Computed properties of C8H10N2Se6 (P1)

This crystal was built from C8H10N2O6 (P1) by replacing O by Se.

We optimised the atoms and lattice with plane-wave rVV10 in our DFT code. We then ran the hybrid HSE06+D3(BJ) (our DFT code) on the result.

Computing times, on virtual CPUs of a shared AMD EPYC server
Method | k-points | One run
rVV10 (our DFT code) | 4×4×2 | 86 s on 1 CPU
MS1 (VASP) | 4×4×2 | not given
r2SCAN+D3(BJ) (GPAW) | 4×4×2 | not given
M11 (VASP) | 2×2×1 | not given
HSE06+D3(BJ) (our DFT code) | 3×3×2 | 2.3 min on 2 CPUs
One run is the wall time to compute the 26-atom cell from scratch, at fixed geometry with those k-points, plus any analysis of its bands, orbitals and charges, which differs between methods. Semilocal runs correct the energies, forces and stresses of HSE06+D3(BJ) (our DFT code) for a coarse k-mesh, and a single run's time leaves them out.

An atom moved by 1.2 Å as the cell relaxed, so its bonds may not be those that it was built with. The cell's proportions changed by 33% as it relaxed. The formation energy's elemental references include diamond-cubic C. The HSE06+D3(BJ) k-mesh is coarse, which can put its gap about 0.05 eV off.

Band gap (eV): rVV10 gives 0.16, HSE06+D3(BJ) gives 0.34
Formation energy (eV/atom): rVV10 gives 0.151
Volume per atom (Å³): rVV10 gives 13.74
Bulk modulus (GPa): rVV10 gives 16

The rVV10 gap is so narrow that the bands may be crossed or inverted. r2SCAN+D3(BJ) in the program VASP has no result, as its relaxation didn't settle in 14 steps. The machine-learned potential MACE-MPA-0+D3(BJ) has no result, as it relaxes the crystal to another structure.

At 0 K, rVV10 finds no imaginary vibration at the zone centre. In rVV10 it is unstable against its elements.

The crystal is triclinic (P1). Its primitive cell in extended XYZ format, in Å:
26
Lattice="6.2861 0.0816 -0.2981 -0.5187 5.9793 -0.4651 -3.1645 -1.6598 9.7747" pbc="T T T"
H 0.941 -0.919 9.461
H -0.423 -1.207 7.653
H 0.825 3.32 2.318
H 3.714 -0.618 4.474
H -2.237 0.489 7.466
H 1.893 2.292 8.526
H 4.035 3.345 4.93
H -0.13 2.237 4.182
H -0.009 5.363 1.39
H 4.697 0.495 2.615
C 2.882 2.421 0.156
C 0.663 0.048 9.015
C 0.207 -0.307 7.556
C 1.371 -0.624 6.629
C -1.715 3.699 4.388
C -0.593 3.155 3.822
C -0.513 4.936 2.254
C 5.176 -0.407 2.992
N 4.088 4.975 3.622
N 0 3.78 2.764
Se 2.41 1.586 1.754
Se 2.229 4.124 -0.223
Se 1.893 3.891 6.584
Se 1.711 0.483 5.165
Se -1.051 1.011 6.69
Se 2.438 1.026 9.137